Relaxed structures: ScNbO4

A uniaxial stress strained ScNbO4 along [010]. Positive strain is tensile. Indices refer to the conventional cell of the ordered crystal (Cmmm). On the tetragonal axes of the simpler crystal in which Sc and Nb aren't told apart, [010] is of the type <110>. The atoms and the rest of the lattice relaxed, so that the only stress is the imposed one.

ScNbO4 (Cmmm), -1.5% uniaxial strain along [010], relaxed in PBE (Quantum ESPRESSO):
{"group": "Cmmm", "cell": {"a": 6.7, "b": 6.815, "c": 3.148}, "sites": [["Nb", "2c", 0, 0.5, 0.5], ["O", "4h", 0.2069, 0, 0.5], ["O", "4i", 0, 0.3126, 0], ["Sc", "2a", 0, 0, 0]]}

ScNbO4 (Cmmm), +1.5% uniaxial strain along [010], relaxed in PBE (Quantum ESPRESSO):
{"group": "Cmmm", "cell": {"a": 6.705, "b": 7.023, "c": 3.123}, "sites": [["Nb", "2c", 0, 0.5, 0.5], ["O", "4h", 0.206, 0, 0.5], ["O", "4i", 0, 0.3149, 0], ["Sc", "2a", 0, 0, 0]]}

ScNbO4 (Cmmm), +3% uniaxial strain along [010], relaxed in PBE (Quantum ESPRESSO):
{"group": "Cmmm", "cell": {"a": 6.708, "b": 7.127, "c": 3.112}, "sites": [["Nb", "2c", 0, 0.5, 0.5], ["O", "4h", 0.2055, 0, 0.5], ["O", "4i", 0, 0.3164, 0], ["Sc", "2a", 0, 0, 0]]}

ScNbO4 (Cmmm), +3% uniaxial strain along [010], other dimensions held, relaxed in PBE (Quantum ESPRESSO):
{"group": "Cmmm", "cell": {"a": 6.703, "b": 7.127, "c": 3.134}, "sites": [["Nb", "2c", 0, 0.5, 0.5], ["O", "4h", 0.2053, 0, 0.5], ["O", "4i", 0, 0.3169, 0], ["Sc", "2a", 0, 0, 0]]}
